Relaxed structures: CsScCdCl6

One point defect at a time was put into CsScCdCl6: Cl vacancy; Cd-on-Cl antisite; Cd interstitial. The perfect cell has 27 atoms. Its lattice was held, and the atoms relaxed.

CsScCdCl6 (P312), relaxed in HSE06:
{"group": "P312", "cell": {"a": 6.761, "c": 7.754}, "sites": [["Cd", "1d", "1/3", "2/3", 0.5], ["Cl", "6l", 0.3857, 0.016, 0.6882], ["Cs", "1a", 0, 0, 0], ["Sc", "1f", "2/3", "1/3", 0.5]]}

CsScCdCl6 (P312), relaxed in r2SCAN+D3(BJ):
{"group": "P312", "cell": {"a": 6.666, "c": 7.69}, "sites": [["Cd", "1d", "1/3", "2/3", 0.5], ["Cl", "6l", 0.3797, 0.0149, 0.6902], ["Cs", "1a", 0, 0, 0], ["Sc", "1f", "2/3", "1/3", 0.5]]}

A neutral Cl vacancy in CsScCdCl6 (P312), 27-atom cell, spin-polarized, relaxed in HSE06 (doubtful: the cell's symmetry or starting geometry may have kept it from a lower structure):
26
Lattice="6.7606 0 7.7538 -3.3803 5.8549 7.7538 -3.3803 -5.8549 7.7538" pbc="T T T"
Cl -1.169 -2.248 5.337
Cl -1.468 2.242 5.506
Cs -0.11 -0.057 7.733
Cl -2.173 -3.555 10.043
Cl 1.428 -2.181 9.971
Cl 1.506 2.03 9.993
Cl -2.217 3.543 10.106
Cl 4.45 0.158 10.319
Cl -2.293 0.083 10.402
Sc 0.001 -3.65 11.408
Cd 0.055 3.604 11.366
Cd 3.427 -1.951 11.614
Cd -3.387 -1.976 11.711
Sc -3.363 1.937 11.668
Sc 3.416 1.955 11.679
Cl 2.001 -3.628 12.986
Cl 2.082 3.653 12.994
Cl 2.446 0.151 13.06
Cl -4.047 0.114 13.235
Cl -1.336 2.417 13.161
Cl -1.378 -2.624 13.276
Cs 3.37 -5.758 15.41
Cs -0.193 -0.062 15.498
Cl 1.438 1.99 17.962
Cl 1.162 -2.122 18.058
Cl -2.812 -0.01 18.05

A neutral Cl vacancy in CsScCdCl6 (P312), 27-atom cell, spin-polarized, relaxed in PBEsol:
26
Lattice="6.6631 0 7.626 -3.3316 5.7704 7.626 -3.3316 -5.7704 7.626" pbc="T T T"
Cl -1.459 2.224 5.386
Cl -1.26 -2.357 5.461
Cs -0.2 -0.004 7.589
Cl 1.321 -2.169 9.732
Cl 1.479 2.12 9.686
Cl -2.075 -3.42 9.768
Cl 4.389 0.181 10.067
Cl -2.243 3.549 10.068
Cl -2.061 0.095 10.419
Sc 0.011 -3.61 11.105
Cd 0.036 3.514 11.219
Cd 3.42 -1.916 11.407
Sc 3.358 1.963 11.393
Cd -3.347 -1.913 11.512
Sc -3.299 1.891 11.65
Cl 1.86 -3.705 12.682
Cl 2.323 0.185 12.727
Cl 2.088 3.73 12.707
Cl -1.342 -2.789 13
Cl -1.288 2.494 13.121
Cl -3.83 0.02 13.225
Cs -0.226 -0.095 15.179
Cl 1.209 -2.011 17.677
Cl -2.841 0.015 17.683
Cl 1.444 1.857 17.788
Cs 0.025 0.062 22.77

A neutral Cl vacancy in CsScCdCl6 (P312), 27-atom cell, spin-polarized, relaxed in r2SCAN (doubtful: the cell's symmetry or starting geometry may have kept it from a lower structure):
26
Lattice="6.7034 0 7.7903 -3.3517 5.8053 7.7903 -3.3517 -5.8053 7.7903" pbc="T T T"
Cl -1.268 -2.317 5.517
Cl -1.441 2.203 5.462
Cs -0.168 -0.014 7.747
Cl 1.472 2.101 9.943
Cl -2.099 -3.474 10.022
Cl 1.346 -2.158 9.986
Cl 4.422 0.144 10.312
Cl -2.256 3.602 10.3
Cl -2.105 0.103 10.612
Sc 0.018 -3.63 11.378
Cd 0.039 3.549 11.467
Sc 3.382 1.957 11.645
Cd -3.362 -1.929 11.747
Cd 3.422 -1.933 11.656
Sc -3.332 1.917 11.869
Cl 1.916 -3.712 12.963
Cl 2.331 0.157 12.992
Cl 2.105 3.73 12.98
Cl -1.338 -2.742 13.276
Cl -3.914 0.032 13.437
Cl -1.3 2.49 13.365
Cs -0.226 -0.09 15.525
Cl 1.207 -2.039 18.073
Cl -2.809 0.011 18.097
Cl 1.421 1.897 18.162
Cs 0.016 0.055 23.274

A neutral Cl vacancy in CsScCdCl6 (P312), 27-atom cell, spin-polarized, relaxed in r2SCAN+D3(BJ) (doubtful: the cell's symmetry or starting geometry may have kept it from a lower structure):
26
Lattice="6.6656 0 7.6903 -3.3328 5.7726 7.6903 -3.3328 -5.7726 7.6903" pbc="T T T"
Cl -1.471 2.214 5.436
Cl -1.311 -2.342 5.504
Cs -0.096 -0.013 7.601
Cl -2.087 -3.414 9.843
Cl 1.362 -2.168 9.809
Cl 1.467 2.124 9.769
Cl 4.42 0.148 10.18
Cl -2.282 3.603 10.179
Cl -2.011 0.12 10.529
Sc 0.014 -3.622 11.203
Cd 0.02 3.537 11.311
Cd 3.404 -1.932 11.493
Sc 3.352 1.96 11.49
Cd -3.334 -1.914 11.608
Sc -3.306 1.903 11.756
Cl 1.898 -3.712 12.794
Cl 2.266 0.155 12.799
Cl 2.079 3.736 12.816
Cl -1.353 -2.824 13.131
Cl -3.82 0.015 13.343
Cl -1.308 2.559 13.259
Cs -0.254 -0.109 15.291
Cl 1.21 -2.003 17.833
Cl -2.815 0.006 17.795
Cl 1.419 1.832 17.945
Cs 0.029 0.055 22.964

A neutral Cd-on-Cl antisite in CsScCdCl6 (P312), 27-atom cell, spin-polarized, relaxed in HSE06:
27
Lattice="6.7606 0 7.7538 -3.3803 5.8549 7.7538 -3.3803 -5.8549 7.7538" pbc="T T T"
Cl -1.25 1.954 5.193
Cl -1.251 -2.298 5.434
Cd 3.096 -0.029 6.3
Cs -0.338 0.245 7.924
Cl -2.064 -3.496 9.935
Cl 1.242 -2.031 9.995
Cl 4.168 0.172 10.116
Cl -2.289 3.544 10.206
Cl -2.604 0.063 10.283
Cl 1.262 2.375 10.34
Sc 0.093 -3.82 11.124
Cd 3.481 -1.925 11.539
Cd -3.419 -2.004 11.671
Sc 3.312 1.985 11.682
Cd -0.128 4.267 11.688
Sc -3.378 1.934 11.754
Cl 2.012 -3.95 12.689
Cl -1.154 -2.682 12.993
Cl 2.546 -0.024 13.037
Cl -4.146 -0.003 13.198
Cl -1.405 2.164 13.163
Cl 2.361 3.417 13.39
Cs 0.05 -0.061 15.393
Cs -6.621 -0.022 15.554
Cl -2.775 0.298 17.296
Cl 1.098 -2.161 18.027
Cl 1.341 2.091 17.984

A neutral Cd-on-Cl antisite in CsScCdCl6 (P312), 27-atom cell, spin-polarized, relaxed in PBEsol:
27
Lattice="6.6631 0 7.626 -3.3316 5.7704 7.626 -3.3316 -5.7704 7.626" pbc="T T T"
Cl -1.292 1.947 5.148
Cl -1.307 -2.281 5.395
Cd 3.138 0.141 6.184
Cs -0.256 0.138 7.745
Cl -2.067 -3.456 9.767
Cl 1.258 -2.122 9.782
Cl 4.088 0.165 9.886
Cl 1.21 2.369 10.099
Cl -2.259 3.582 10.106
Cl -2.424 0.09 10.186
Sc 0.065 -3.879 10.94
Cd 3.413 -1.917 11.318
Sc 3.233 1.964 11.439
Cd -3.362 -1.969 11.496
Sc -3.3 1.939 11.6
Cd -0.082 4.248 11.551
Cl 2.012 -3.956 12.479
Cl -1.141 -2.717 12.824
Cl 2.44 -0.017 12.777
Cl -3.993 -0.005 13.06
Cl -1.375 2.3 13.052
Cl 2.234 3.425 13.106
Cs -0.01 -0.054 15.118
Cs -6.509 -0.046 15.282
Cl -2.835 0.188 16.939
Cl 1.097 -2.091 17.707
Cl 1.362 2.016 17.681

A neutral Cd-on-Cl antisite in CsScCdCl6 (P312), 27-atom cell, spin-polarized, relaxed in r2SCAN:
27
Lattice="6.7034 0 7.7903 -3.3517 5.8053 7.7903 -3.3517 -5.8053 7.7903" pbc="T T T"
Cl -1.295 1.961 5.262
Cl -1.288 -2.268 5.466
Cd 3.121 0.114 6.259
Cs -0.281 0.148 7.921
Cl -2.099 -3.518 10.027
Cl 1.252 -2.121 10.021
Cl 4.154 0.175 10.156
Cl -2.283 3.601 10.311
Cl -2.421 0.075 10.435
Cl 1.21 2.368 10.352
Sc 0.067 -3.908 11.188
Cd 3.431 -1.932 11.559
Sc 3.254 1.979 11.704
Cd -3.379 -1.983 11.757
Sc -3.32 1.943 11.835
Cd -0.109 4.289 11.763
Cl 2.037 -3.991 12.733
Cl 2.443 -0.023 13.035
Cl -1.124 -2.688 13.077
Cl -4.054 0.008 13.31
Cl -1.362 2.277 13.274
Cl 2.251 3.453 13.379
Cs 0.014 -0.062 15.448
Cs -6.569 -0.03 15.603
Cl -2.811 0.199 17.323
Cl 1.092 -2.084 18.134
Cl 1.367 2.018 18.072

A neutral Cd-on-Cl antisite in CsScCdCl6 (P312), 27-atom cell, spin-polarized, relaxed in r2SCAN+D3(BJ):
27
Lattice="6.6656 0 7.6903 -3.3328 5.7726 7.6903 -3.3328 -5.7726 7.6903" pbc="T T T"
Cl -1.303 1.951 5.211
Cl -1.309 -2.263 5.429
Cd 3.115 0.136 6.22
Cs -0.262 0.133 7.805
Cl 1.265 -2.145 9.839
Cl -2.1 -3.487 9.882
Cl 4.143 0.18 9.998
Cl 1.189 2.362 10.187
Cl -2.281 3.606 10.185
Cl -2.356 0.083 10.326
Sc 0.062 -3.912 11.032
Cd 3.412 -1.932 11.386
Sc 3.223 1.971 11.542
Cd -3.358 -1.969 11.62
Cd -0.107 4.29 11.623
Sc -3.293 1.94 11.704
Cl 2.043 -3.995 12.562
Cl -1.106 -2.685 12.934
Cl 2.4 -0.033 12.851
Cl -3.995 0.006 13.19
Cl -1.352 2.311 13.154
Cl 2.215 3.43 13.224
Cs 0 -0.068 15.239
Cs -6.531 -0.022 15.392
Cl -2.836 0.172 17.049
Cl 1.377 1.981 17.823
Cl 1.078 -2.042 17.899

A neutral Cd interstitial in CsScCdCl6 (P312), 27-atom cell, relaxed in HSE06:
{"group": "R32", "cell": {"a": 11.71, "c": 23.261}, "sites": [["Cd", "3a", 0, 0, 0], ["Cd", "3b", 0, 0, 0.5], ["Cd", "6c", 0, 0, 0.3268], ["Cl", "18f", 0.0708, 0.2085, 0.9343], ["Cl", "18f", 0.0808, 0.2212, 0.2675], ["Cl", "18f", 0.0996, 0.2214, 0.6127], ["Cs", "9e", 0, 0.6564, 0.5], ["Sc", "9d", 0, 0.3303, 0]]}

A neutral Cd interstitial in CsScCdCl6 (P312), 27-atom cell, relaxed in PBEsol:
{"group": "R32", "cell": {"a": 11.541, "c": 22.878}, "sites": [["Cd", "3a", 0, 0, 0], ["Cd", "3b", 0, 0, 0.5], ["Cd", "6c", 0, 0, 0.3282], ["Cl", "18f", 0.0731, 0.2094, 0.9336], ["Cl", "18f", 0.0818, 0.2202, 0.2673], ["Cl", "18f", 0.0994, 0.2212, 0.6104], ["Cs", "9e", 0, 0.6588, 0.5], ["Sc", "9d", 0, 0.3307, 0]]}

A neutral Cd interstitial in CsScCdCl6 (P312), 27-atom cell, relaxed in r2SCAN:
{"group": "R32", "cell": {"a": 11.611, "c": 23.371}, "sites": [["Cd", "3a", 0, 0, 0], ["Cd", "3b", 0, 0, 0.5], ["Cd", "6c", 0, 0, 0.1721], ["Cl", "18f", 0.075, 0.2103, 0.4348], ["Cl", "18f", 0.0834, 0.2216, 0.7681], ["Cl", "18f", 0.1012, 0.222, 0.1118], ["Cs", "9d", 0, 0.658, 0], ["Sc", "9e", 0, 0.3305, 0.5]]}

A neutral Cd interstitial in CsScCdCl6 (P312), 27-atom cell, relaxed in r2SCAN+D3(BJ):
{"group": "R32", "cell": {"a": 11.545, "c": 23.071}, "sites": [["Cd", "3a", 0, 0, 0], ["Cd", "3b", 0, 0, 0.5], ["Cd", "6c", 0, 0, 0.1731], ["Cl", "18f", 0.0732, 0.209, 0.4332], ["Cl", "18f", 0.0833, 0.2226, 0.7667], ["Cl", "18f", 0.1047, 0.2229, 0.1123], ["Cs", "9d", 0, 0.6581, 0], ["Sc", "9e", 0, 0.3299, 0.5]]}
